Relaxed structures: Mo3Re2S10

Sheets with different numbers of layers were taken from layered Mo3Re2S10, stacked as in the bulk. Each sheet stands free in vacuum, and its atoms and in-plane lattice relaxed.

Mo3Re2S10 (Cm), relaxed in rVV10:
{"group": "Cm", "cell": {"a": 17.97, "b": 3.198, "c": 9.706, "beta": 97.44}, "sites": [["Mo", "2a", 0.1923, 0, 0.615], ["Mo", "2a", 0.401, 0, 0.1964], ["Mo", "2a", 0.4997, 0.5, 0.9995], ["Re", "2a", 0.1008, 0.5, 0.7975], ["Re", "2a", 0.306, 0.5, 0.3881], ["S", "2a", 0.0359, 0.5, 0.1847], ["S", "2a", 0.0938, 0.5, 0.5476], ["S", "2a", 0.1342, 0, 0.9832], ["S", "2a", 0.2019, 0, 0.3581], ["S", "2a", 0.235, 0.5, 0.794], ["S", "2a", 0.2982, 0.5, 0.1415], ["S", "2a", 0.3292, 0, 0.5803], ["S", "2a", 0.3985, 0, 0.9446], ["S", "2a", 0.438, 0.5, 0.3839], ["S", "2a", 0.4994, 0.5, 0.7476]]}

A sheet of Mo3Re2S10 (Cm), 1 layer, relaxed in r2SCAN+D3(BJ):
15
Lattice="13.9829 0.0057 0 -0.3557 3.1283 0 0 0 16.2539" pbc="T T F"
S 4.349 2.079 6.519
S 10.007 2.722 6.536
S 1.855 0.211 6.595
S 12.915 1.469 6.568
S 7.315 0.832 6.704
Mo 0.02 0.002 8.125
Mo 5.28 0.6 8.125
Mo 11.095 1.262 8.125
Re 2.595 1.88 8.125
Re 8.296 2.528 8.125
S 7.315 0.832 9.547
S 1.855 0.211 9.656
S 12.915 1.469 9.683
S 4.349 2.079 9.732
S 10.007 2.722 9.715

A sheet of Mo3Re2S10 (Cm), 1 layer, relaxed in rVV10:
15
Lattice="14.1631 0.0068 0 -0.3601 3.1665 0 0 0 16.2539" pbc="T T F"
S 13.078 1.487 6.544
S 4.411 2.105 6.49
S 10.135 2.756 6.511
S 1.877 0.213 6.57
S 7.411 0.843 6.676
Mo 0.013 0.001 8.125
Mo 5.354 0.609 8.125
Mo 11.235 1.278 8.125
Re 2.638 1.904 8.125
Re 8.4 2.559 8.125
S 7.411 0.843 9.575
S 1.877 0.213 9.681
S 13.078 1.487 9.707
S 10.135 2.756 9.74
S 4.411 2.105 9.761

A sheet of Mo3Re2S10 (Cm), 2 layers, relaxed in r2SCAN+D3(BJ):
30
Lattice="13.9726 0.0045 0 -0.3557 3.1283 0 0 0 22.411" pbc="T T F"
S 4.342 2.078 6.529
S 9.999 2.721 6.539
S 1.854 0.211 6.612
S 12.908 1.468 6.577
S 7.314 0.832 6.707
Mo 0.016 0.002 8.139
Mo 5.284 0.601 8.132
Mo 11.085 1.261 8.127
Re 2.595 1.88 8.14
Re 8.288 2.527 8.13
S 7.317 0.832 9.559
S 1.852 0.211 9.675
S 12.899 1.467 9.696
S 4.353 2.079 9.735
S 9.998 2.721 9.712
S 5.532 0.629 12.711
S 10.956 1.246 12.675
S 2.622 1.882 12.693
S 8.103 2.506 12.731
S 13.564 3.127 12.854
Mo 3.716 0.423 14.275
Re 9.198 1.046 14.268
Re 0.916 1.689 14.282
Mo 6.266 2.297 14.266
Mo 11.532 2.896 14.279
S 13.561 3.126 15.706
S 5.539 0.63 15.827
S 8.1 2.506 15.795
S 10.944 1.244 15.881
S 2.633 1.884 15.867

A sheet of Mo3Re2S10 (Cm), 2 layers, relaxed in rVV10:
30
Lattice="14.1494 0.0035 0 -0.3605 3.1701 0 0 0 22.411" pbc="T T F"
S 13.062 1.485 6.536
S 4.406 2.107 6.484
S 10.117 2.756 6.498
S 1.874 0.213 6.573
S 7.408 0.842 6.66
Mo 0.002 0 8.122
Mo 5.362 0.61 8.116
Mo 11.215 1.275 8.111
Re 2.641 1.906 8.124
Re 8.38 2.558 8.115
S 7.412 0.843 9.579
S 1.87 0.213 9.684
S 13.054 1.484 9.704
S 10.117 2.756 9.724
S 4.416 2.108 9.75
S 5.6 0.637 12.703
S 11.105 1.263 12.661
S 2.652 1.907 12.683
S 8.204 2.538 12.722
S 13.742 3.168 12.835
Mo 3.759 0.427 14.291
Re 9.328 1.061 14.283
Re 0.919 1.71 14.297
Mo 6.337 2.326 14.284
Mo 11.693 2.935 14.294
S 8.203 2.538 15.835
S 13.738 3.168 15.753
S 5.605 0.637 15.869
S 11.094 1.262 15.924
S 2.664 1.908 15.906
